Sr4Hf3O10 (I4/mmm)

This crystal was derived from Sr4Ti3O10 (I4/mmm) by replacing Ti by Hf.

Structure relaxed by PBE in a DFT program. Also run on that structure: the hybrid HSE03. Relaxed separately: the machine-learned potential SevenNet-0.

Computing times, on virtual CPUs of a shared Intel Xeon (Granite Rapids) server
Method | k-points | One run
PBE | 8×8×8 | 45 s on 2 CPUs
r2SCAN | 8×8×8 | 3.7 min on 2 CPUs
HSE03 | 3×3×3 | 5.9 min on 2 CPUs
SevenNet-0 | n/a | under 1 s on 1 CPU
One run is the wall time to compute the 17-atom cell from scratch, at fixed geometry with those k-points, plus any analysis of its bands, orbitals and charges, which differs between methods.

A machine-learned potential finds that this structure, once disturbed, distorts and gains at least 10 meV per atom. The HSE03 k-mesh misses a band edge, which was reached by a step of 0.21 eV along the PBE bands.

The crystal is tetragonal (I4/mmm). Its primitive cell in extended XYZ format, in Å:
17
Lattice="0 -4.1458 0 -4.1458 0 0 2.0729 -2.0729 -14.6574" pbc="T T T"
O -2.073 -4.146 -10.518
O 0 -4.146 -6.256
O -2.073 -2.073 -8.401
O -2.073 0 0
O 0 -2.073 0
O -2.073 -2.073 -12.581
O 0 -4.146 -2.076
O 0 -2.073 -10.518
O -2.073 -4.146 -4.139
O 0 -2.073 -4.139
Hf 0 0 0
Hf 0 -4.146 -4.18
Hf -2.073 -2.073 -10.478
Sr 0 -4.146 -12.613
Sr -2.073 -2.073 -2.044
Sr -2.073 -2.073 -5.993
Sr 0 -4.146 -8.664

Hf has 6 O at 2.07 to 2.10 Å.

Property | PBE | HSE03 | SevenNet-0
Band gap (eV) | 3.71 | 4.97 | n/a
Formation energy (eV/atom) | −3.230 | n/a | −3.327
Volume per atom (Å³) | 14.82 | n/a | 14.74
Bulk modulus (GPa) | 140 | n/a | 145

In PBE the gap is indirect; the valence edge is mainly O p; the conduction edge is mainly Hf d.

At 0 K, SevenNet-0 finds a vibration that is very soft or unstable.